Pb3Ti2SnO9 (Cm)

The starting structure is that of PbTiO3 (P4mm), with 1/3 of the Ti replaced by Sn in one ordered arrangement.

How was it computed?
PBE: plane-wave DFT (VASP), gave the structure
PBE0: hybrid DFT (VASP), at the PBE geometry
MACE-MPA-0: machine-learned potential, relaxed for itself

Computing times, on virtual CPUs of a shared server
Method | k-points | One run
PBE (VASP) | 5×5×4 | 3.6 min on 6 CPUs
SCAN (VASP) | 5×5×4 | 9.5 min on 4 CPUs
PBE0 (VASP) | 3×3×2 | 19 min on 8 CPUs
MACE-MPA-0 | n/a | 1 s on 1 CPU
One run is the wall time to compute the 15-atom cell from scratch, at fixed geometry with those k-points, plus any analysis of its bands, orbitals and charges, which differs between methods.

The PBE0 k-mesh misses a band edge, which was reached by a step of 0.51 eV along the PBE bands. Spin-orbit coupling is left out of the properties listed below, though the crystal holds Pb.

Where are the atoms?
The crystal is monoclinic (Cm). Its primitive cell in fractional coordinates:
a, b, c = 6.24, 6.24, 7.323 Å; α, β, γ = 101.22°, 101.22°, 52.02°
O 0.0122 0.5055 0.9944
O 0.5055 0.0122 0.9944
O 0.4966 0.4966 0.0038
O 0.3355 0.8451 0.6539
O 0.8451 0.3355 0.6539
O 0.852 0.852 0.6596
O 0.6706 0.169 0.3323
O 0.169 0.6706 0.3323
O 0.1814 0.1814 0.311
Ti 0.9661 0.9661 0.532
Ti 0.3036 0.3036 0.2007
Sn 0.63 0.63 0.8676
Pb 0.9482 0.9482 0.0545
Pb 0.2854 0.2854 0.7232
Pb 0.6086 0.6086 0.3765

What does the calculation predict?
Property | PBE | PBE0 | MACE-MPA-0
Band gap (eV) | 2.21 | 4.13 | n/a
Formation energy (eV/atom) | −2.020 | n/a | −2.165
Volume per atom (Å³) | 14.63 | n/a | 14.75
Bulk modulus (GPa) | n/a | n/a | 76

In PBE the gap is direct; the valence edge is mainly O p and Pb s.

What is known of its stability?
At 0 K, MACE-MPA-0 finds no imaginary vibration in a supercell of 60 atoms.